Trigonal Ca2CuZn6 from first principles

Ca2CuZn6 was built from Ca2IrZn6 (P-3m1) by replacing Ir by Cu.

We optimised the atoms and lattice with plane-wave r2SCAN, keeping the symmetry. For comparison we relaxed it with the hybrid HSE06 and PBEsol.

Computing times, on virtual CPUs of a shared AMD EPYC server
Method | k-points | One run
r2SCAN | 7×7×5 | 42 s on 1 CPU
PBEsol | 7×7×5 | 24 s on 1 CPU
r2SCAN+rVV10+SOC | 7×7×5 | 62 s on 6 CPUs
HSE06 | 7×7×5 | 37 s on 6 CPUs
One run is the wall time to compute the 9-atom cell from scratch, at fixed geometry with those k-points, plus any analysis of its bands, orbitals and charges, which differs between methods.

The resistivity is only the part that phonons cause in a perfect, ordered crystal, by the Boltzmann equation with harmonic phonons and no thermal expansion. In tests, half of 74 compounds measured 1.1 to 2 times r2SCAN's value, or 1.2 to 2.1 times PBEsol's, in part from their defects. A quarter measured more, carbides often several times as much, and a few about a third less than was computed. The mean over directions is the inverse of the mean conductivity, and is near a polycrystal's value. HSE06 tends to make a metal's bands too wide and its moments too large, so a GGA is often nearer to measurement.

The crystal is trigonal (P-3m1). Its primitive cell in POSCAR format:
Ca2CuZn6
1.0
5.5783 0 0
-2.7892 4.831 0
0 0 5.963
Ca Zn Cu
2 6 1
Direct
0.3333 0.6667 0.1347
0.6667 0.3333 0.8653
0.1714 0.8286 0.6664
0.8286 0.1714 0.3336
0.1714 0.3427 0.6664
0.8286 0.6573 0.3336
0.6573 0.8286 0.6664
0.3427 0.1714 0.3336
0 0 0

Method | Formation energy (eV/atom) | Volume per atom (Å³) | Resistivity from phonons at 300 K (mean over directions), in μΩ cm | Bulk modulus (GPa)
r2SCAN | −0.204 | 17.85 | 27.0 | n/a
HSE06 | −0.171 | 18.87 | n/a | n/a
PBEsol | −0.191 | 17.45 | 23.6 | 65

It has no band gap in r2SCAN. It has none in HSE06 either.

At 0 K, r2SCAN finds no imaginary vibration in a supercell of 72 atoms.